MgScHf (P3m1)

MgScHf was derived from MgScZr (P3m1) by replacing Zr by Hf.

r2SCAN: meta-GGA DFT (our DFT code), gave the structure
PBEsol: plane-wave DFT (our DFT code), relaxed for itself

Computing times, on virtual CPUs of a shared AMD EPYC server
Method | k-points | One run
r2SCAN (our DFT code) | 13×13×5 | 40 s on 1 CPU
PBEsol (our DFT code) | 13×13×5 | 21 s on 1 CPU
revTPSS (VASP) | 13×13×5 | not given
HSE12 (our DFT code) | 11×11×4 | 60 s on 4 CPUs
HSE06 (our DFT code) | 11×11×4 | 54 s on 4 CPUs
One run is the wall time to compute the 3-atom cell from scratch, at fixed geometry with those k-points, plus any analysis of its bands, orbitals and charges, which differs between methods.

The plasma energy is the unscreened one, from the bands' slopes on the Fermi surface, which was sampled on a fine grid of its own, and not on the k-mesh. It is not the plasmon's energy, which is shifted by transitions between bands. Among metals that have been measured, Drude fits to optical data mostly come within 10% of such values for simple and noble metals. They are up to about 40% lower for transition metals and their compounds, and lower still for strongly correlated ones. The mean over directions is a root mean square, and can be far from the value in any one direction: here the values in the basal plane and along c differ by a factor of up to 1.9. Spin-orbit coupling can matter with Hf: in tests on metals with 5d elements, it lowered the plasma energy by 5% typically and 17% at most. The resistivity is only the part that phonons cause in a perfect, ordered crystal, by the Boltzmann equation with harmonic phonons and no thermal expansion. In tests, half of 74 compounds measured 1.1 to 2 times r2SCAN's value, or 1.2 to 2.1 times PBEsol's, in part from their defects. A quarter measured more, carbides often several times as much, and a few about a third less than was computed. Spin-orbit coupling is left out, and can matter with Hf: in tests with Ta, W, Re, Ir and Pt, leaving it out put the resistivity 4 to 36% low. With a mean free path under about 3 nm a real metal's resistivity begins to saturate. That is left out, and may be why PBEsol puts titanium's and vanadium's about 25% high. Vanadium's is 60% high in r2SCAN, which makes its coupling too strong. The mean over directions is the inverse of the mean conductivity, and is near a polycrystal's value.

The crystal is trigonal (P3m1). Its primitive cell in fractional coordinates:
a, b, c = 3.191, 3.191, 7.905 Å; α, β, γ = 90°, 90°, 120°
Mg 0.3333 0.6667 0.3467
Sc 0 0 0.9975
Hf 0.6667 0.3333 0.6834

At 0 K, r2SCAN finds no imaginary vibration in a supercell of 150 atoms. In r2SCAN it is unstable against its elements.

Method | Formation energy (eV/atom) | Volume per atom (Å³) | Resistivity from phonons at 300 K (mean over directions), in μΩ cm | Drude plasma energy (mean over directions), in eV
r2SCAN | 0.034 | 23.23 | n/a | 1.97
PBEsol | 0.030 | 22.46 | 89 | 2.48

It has no band gap in r2SCAN, and the states at the Fermi level are mainly Hf d and Sc d. It has none in HSE12 or HSE06 either.